Orthorhombic GdTiB3C from first principles

The starting structure is that of NdCrB4 (Pbam), with Nd replaced by Gd, Cr replaced by Ti, and the B on one of its sites replaced by C.

Method
VASP relaxed the atoms and the lattice in PBE+U, with PBE PAW potentials (B, C, Ti_pv, Gd), a 520 eV cutoff, Gaussian smearing of 0.1 eV, U = 6 eV on Gd f and 5×2×7 k-points along the computed cell's own vectors. The spins are collinear and spin–orbit coupling is left out, so no moment has an orbital part. An atom's moment is the part within a sphere round it, so the atoms' moments needn't add up to the cell's. In a test, a search of spin orders like the one below ended with antiparallel spins for three in four known antiferromagnets, and with parallel ones for seven in eight ferromagnets.

Computing times, on virtual CPUs of a shared server
Method | k-points | Work | Runs | Total CPU time
PBE+U (VASP) | 5×2×7 | 1 cell of 24 atoms, relaxed | 6 | 13 h
A total includes any relaxation, mostly from another method's geometry, and further runs for band edges, spin states, other properties or references, whose cells and meshes can differ.

The PBE+U formation energy is against the pure elements, each relaxed by the same method, and has no fitted corrections. In a test on known compounds, such values lay typically 0.05 eV per atom from measured enthalpies, and over 0.18 in one case of ten. It doesn't show whether the crystal is stable against other compounds.

Structure
The crystal is orthorhombic (Pbam). Its 24-atom cell in extended XYZ format, in Å:
24
Lattice="5.7965 0 0 0 11.5385 0 0 0 3.6842" pbc="T T T"
B 4.629 2.089 1.842
B 1.167 9.45 1.842
B 1.731 3.68 1.842
B 4.065 7.858 1.842
B 5.1 5.23 1.842
B 0.697 6.309 1.842
B 2.201 0.54 1.842
B 3.595 10.999 1.842
B 5.706 3.547 1.842
B 0.09 7.991 1.842
B 2.808 2.222 1.842
B 2.989 9.317 1.842
C 5.05 0.345 1.842
C 0.746 11.194 1.842
C 2.152 5.425 1.842
C 3.644 6.114 1.842
Ti 3.707 0.948 0
Ti 2.089 10.591 0
Ti 0.809 4.822 0
Ti 4.988 6.717 0
Gd 3.663 3.977 0
Gd 2.133 7.561 0
Gd 0.765 1.792 0
Gd 5.031 9.746 0

Spin moments in μB, in the same order of atoms:
PBE+U: 0.00 0.00 0.00 0.00 −0.01 0.01 0.01 −0.01 0.00 0.00 0.00 0.00 0.00 0.00 0.00 0.00 0.00 0.00 0.00 0.00 6.87 −6.87 −6.87 6.87

Results
Net spin moment of the 24-atom cell: PBE+U gives 0.00 μB
Formation energy: PBE+U gives −0.496 eV/atom
Volume: PBE+U gives 10.27 Å³ per atom

In PBE+U the state given has antiparallel spins that cancel, and no gap or one of under 0.1 eV. Its spins started with sizes of 7 μB on Gd. The crystal was first relaxed from a start with parallel spins, and two other patterns of signs were then tried at that geometry. The lower lay 2 meV per atom of Gd below the first state, so it was relaxed in its turn and is the one given. The first had parallel spins, with a net moment of 27.94 μB for this cell. So small a difference leaves the true order open. The relaxation kept the symmetry of the atoms and their starting spins. Any distortions of under 0.02 Å were then averaged out.